Relaxed structures: ZrN

A uniaxial stress strained ZrN along [0001]. Positive strain is tensile. The atoms and the rest of the lattice relaxed, so that the only stress is the imposed one.

ZrN (P63/mmc), -1% uniaxial strain along [0001], relaxed in PBEsol (VASP):
{"group": "P6_3/mmc", "cell": {"a": 3.176, "c": 5.592}, "sites": [["N", "2d", "1/3", "2/3", 0.75], ["Zr", "2a", 0, 0, 0]]}

ZrN (P63/mmc), -1% uniaxial strain along [0001], relaxed in r2SCAN (VASP):
{"group": "P6_3/mmc", "cell": {"a": 3.213, "c": 5.59}, "sites": [["N", "2d", "1/3", "2/3", 0.75], ["Zr", "2a", 0, 0, 0]]}

ZrN (P63/mmc), -0.5% uniaxial strain along [0001], relaxed in PBEsol (VASP):
{"group": "P6_3/mmc", "cell": {"a": 3.173, "c": 5.62}, "sites": [["N", "2d", "1/3", "2/3", 0.75], ["Zr", "2a", 0, 0, 0]]}

ZrN (P63/mmc), -0.5% uniaxial strain along [0001], relaxed in r2SCAN (VASP):
{"group": "P6_3/mmc", "cell": {"a": 3.209, "c": 5.619}, "sites": [["N", "2d", "1/3", "2/3", 0.75], ["Zr", "2a", 0, 0, 0]]}

ZrN (P63/mmc), +0.5% uniaxial strain along [0001], relaxed in PBEsol (VASP):
{"group": "P6_3/mmc", "cell": {"a": 3.166, "c": 5.677}, "sites": [["N", "2d", "1/3", "2/3", 0.75], ["Zr", "2a", 0, 0, 0]]}

ZrN (P63/mmc), +0.5% uniaxial strain along [0001], relaxed in r2SCAN (VASP):
{"group": "P6_3/mmc", "cell": {"a": 3.201, "c": 5.675}, "sites": [["N", "2d", "1/3", "2/3", 0.75], ["Zr", "2a", 0, 0, 0]]}

ZrN (P63/mmc), +1% uniaxial strain along [0001], relaxed in PBEsol (VASP):
{"group": "P6_3/mmc", "cell": {"a": 3.162, "c": 5.705}, "sites": [["N", "2d", "1/3", "2/3", 0.75], ["Zr", "2a", 0, 0, 0]]}

ZrN (P63/mmc), +1% uniaxial strain along [0001], relaxed in r2SCAN (VASP):
{"group": "P6_3/mmc", "cell": {"a": 3.197, "c": 5.703}, "sites": [["N", "2d", "1/3", "2/3", 0.75], ["Zr", "2a", 0, 0, 0]]}

ZrN (P63/mmc), +1% uniaxial strain along [0001], relaxed in LDA (SIESTA):
{"group": "P6_3/mmc", "cell": {"a": 3.147, "c": 5.678}, "sites": [["N", "2d", "1/3", "2/3", 0.75], ["Zr", "2a", 0, 0, 0]]}

ZrN (P63/mmc), +1% uniaxial strain along [0001], other dimensions held, relaxed in PBEsol (VASP):
{"group": "P6_3/mmc", "cell": {"a": 3.169, "c": 5.705}, "sites": [["N", "2d", "1/3", "2/3", 0.75], ["Zr", "2a", 0, 0, 0]]}

ZrN (P63/mmc), +1% uniaxial strain along [0001], other dimensions held, relaxed in r2SCAN (VASP):
{"group": "P6_3/mmc", "cell": {"a": 3.205, "c": 5.703}, "sites": [["N", "2d", "1/3", "2/3", 0.75], ["Zr", "2a", 0, 0, 0]]}
